Relaxed structures: Ta2Ni

Biaxial strain was applied to Ta2Ni in the (100) plane. Positive strain is tensile. The atoms and the rest of the lattice relaxed, so that the only stress is the imposed one.

Ta2Ni (I4/mcm), relaxed in rev-vdW-DF2 (VASP):
{"group": "I4/mcm", "cell": {"a": 6.195, "c": 4.835}, "sites": [["Ni", "4a", 0, 0, 0.25], ["Ta", "8h", 0.1586, 0.3414, 0.5]]}

Ta2Ni (I4/mcm), -2% biaxial strain in the (100) plane, relaxed in r2SCAN (our DFT code):
{"group": "Ibam", "cell": {"a": 6.065, "b": 6.304, "c": 4.745}, "sites": [["Ni", "4a", 0, 0, 0.25], ["Ta", "8j", 0.1575, 0.3402, 0.5]]}

Ta2Ni (I4/mcm), -2% biaxial strain in the (100) plane, relaxed in PBEsol (our DFT code):
{"group": "Ibam", "cell": {"a": 6.038, "b": 6.283, "c": 4.713}, "sites": [["Ni", "4a", 0, 0, 0.25], ["Ta", "8j", 0.157, 0.3402, 0.5]]}

Ta2Ni (I4/mcm), -2% biaxial strain in the (100) plane, relaxed in r2SCAN+SOC (our DFT code):
{"group": "Ibam", "cell": {"a": 6.06, "b": 6.299, "c": 4.746}, "sites": [["Ni", "4a", 0, 0, 0.25], ["Ta", "8j", 0.1575, 0.3401, 0.5]]}

Ta2Ni (I4/mcm), -2% biaxial strain in the (100) plane, relaxed in HSE06 (our DFT code):
{"group": "Ibam", "cell": {"a": 6.062, "b": 6.304, "c": 4.748}, "sites": [["Ni", "4a", 0, 0, 0.25], ["Ta", "8j", 0.1573, 0.3401, 0.5]]}

Ta2Ni (I4/mcm), -1% biaxial strain in the (100) plane, relaxed in r2SCAN (our DFT code):
{"group": "Ibam", "cell": {"a": 6.127, "b": 6.246, "c": 4.794}, "sites": [["Ni", "4a", 0, 0, 0.25], ["Ta", "8j", 0.1582, 0.3405, 0.5]]}

Ta2Ni (I4/mcm), -1% biaxial strain in the (100) plane, relaxed in PBEsol (our DFT code):
{"group": "Ibam", "cell": {"a": 6.1, "b": 6.222, "c": 4.761}, "sites": [["Ni", "4a", 0, 0, 0.25], ["Ta", "8j", 0.1579, 0.3407, 0.5]]}

Ta2Ni (I4/mcm), -1% biaxial strain in the (100) plane, relaxed in r2SCAN+SOC (our DFT code):
{"group": "Ibam", "cell": {"a": 6.122, "b": 6.241, "c": 4.794}, "sites": [["Ni", "4a", 0, 0, 0.25], ["Ta", "8j", 0.1583, 0.3405, 0.5]]}

Ta2Ni (I4/mcm), -1% biaxial strain in the (100) plane, relaxed in HSE06 (our DFT code):
{"group": "Ibam", "cell": {"a": 6.124, "b": 6.246, "c": 4.796}, "sites": [["Ni", "4a", 0, 0, 0.25], ["Ta", "8j", 0.1582, 0.3404, 0.5]]}

Ta2Ni (I4/mcm), +1% biaxial strain in the (100) plane, relaxed in r2SCAN (our DFT code):
{"group": "Ibam", "cell": {"a": 6.131, "b": 6.25, "c": 4.891}, "sites": [["Ni", "4a", 0, 0, 0.25], ["Ta", "8j", 0.1585, 0.3402, 0]]}

Ta2Ni (I4/mcm), +1% biaxial strain in the (100) plane, relaxed in PBEsol (our DFT code):
{"group": "Ibam", "cell": {"a": 6.099, "b": 6.223, "c": 4.857}, "sites": [["Ni", "4a", 0, 0, 0.25], ["Ta", "8j", 0.1581, 0.3404, 0]]}

Ta2Ni (I4/mcm), +1% biaxial strain in the (100) plane, relaxed in r2SCAN+SOC (our DFT code):
{"group": "Ibam", "cell": {"a": 6.125, "b": 6.245, "c": 4.891}, "sites": [["Ni", "4a", 0, 0, 0.25], ["Ta", "8j", 0.1585, 0.3402, 0]]}

Ta2Ni (I4/mcm), +1% biaxial strain in the (100) plane, relaxed in HSE06 (our DFT code):
{"group": "Ibam", "cell": {"a": 6.125, "b": 6.248, "c": 4.893}, "sites": [["Ni", "4a", 0, 0, 0.25], ["Ta", "8j", 0.1584, 0.34, 0]]}

Ta2Ni (I4/mcm), +2% biaxial strain in the (100) plane, relaxed in r2SCAN (our DFT code):
{"group": "Ibam", "cell": {"a": 6.073, "b": 6.312, "c": 4.939}, "sites": [["Ni", "4a", 0, 0, 0.25], ["Ta", "8j", 0.1578, 0.3396, 0]]}

Ta2Ni (I4/mcm), +2% biaxial strain in the (100) plane, relaxed in PBEsol (our DFT code):
{"group": "Ibam", "cell": {"a": 6.037, "b": 6.285, "c": 4.905}, "sites": [["Ni", "4a", 0, 0, 0.25], ["Ta", "8j", 0.1574, 0.3396, 0]]}

Ta2Ni (I4/mcm), +2% biaxial strain in the (100) plane, relaxed in rev-vdW-DF2 (VASP):
{"group": "Ibam", "cell": {"a": 6.064, "b": 6.319, "c": 4.932}, "sites": [["Ni", "4a", 0, 0, 0.25], ["Ta", "8j", 0.157, 0.3397, 0]]}

Ta2Ni (I4/mcm), +2% biaxial strain in the (100) plane, relaxed in mBEEF (VASP):
{"group": "Ibam", "cell": {"a": 6.006, "b": 6.254, "c": 4.878}, "sites": [["Ni", "4a", 0, 0, 0.25], ["Ta", "8j", 0.1572, 0.3399, 0]]}

Ta2Ni (I4/mcm), +2% biaxial strain in the (100) plane, relaxed in r2SCAN+SOC (our DFT code):
{"group": "Ibam", "cell": {"a": 6.068, "b": 6.307, "c": 4.94}, "sites": [["Ni", "4a", 0, 0, 0.25], ["Ta", "8j", 0.158, 0.3395, 0]]}

Ta2Ni (I4/mcm), +2% biaxial strain in the (100) plane, relaxed in HSE06 (our DFT code):
{"group": "Ibam", "cell": {"a": 6.063, "b": 6.31, "c": 4.941}, "sites": [["Ni", "4a", 0, 0, 0.25], ["Ta", "8j", 0.1575, 0.3392, 0]]}

Ta2Ni (I4/mcm), +2% biaxial strain in the (100) plane, other dimensions held, relaxed in r2SCAN (our DFT code):
{"group": "Ibam", "cell": {"a": 6.188, "b": 6.312, "c": 4.939}, "sites": [["Ni", "4a", 0, 0, 0.25], ["Ta", "8j", 0.1587, 0.34, 0]]}

Ta2Ni (I4/mcm), +2% biaxial strain in the (100) plane, other dimensions held, relaxed in PBEsol (our DFT code):
{"group": "Ibam", "cell": {"a": 6.161, "b": 6.285, "c": 4.905}, "sites": [["Ni", "4a", 0, 0, 0.25], ["Ta", "8j", 0.1583, 0.3402, 0]]}

Ta2Ni (I4/mcm), +2% biaxial strain in the (100) plane, other dimensions held, relaxed in r2SCAN+SOC (our DFT code):
{"group": "Ibam", "cell": {"a": 6.184, "b": 6.307, "c": 4.94}, "sites": [["Ni", "4a", 0, 0, 0.25], ["Ta", "8j", 0.1587, 0.34, 0]]}

Ta2Ni (I4/mcm), +2% biaxial strain in the (100) plane, other dimensions held, relaxed in HSE06 (our DFT code):
{"group": "Ibam", "cell": {"a": 6.186, "b": 6.31, "c": 4.941}, "sites": [["Ni", "4a", 0, 0, 0.25], ["Ta", "8j", 0.1585, 0.3397, 0]]}
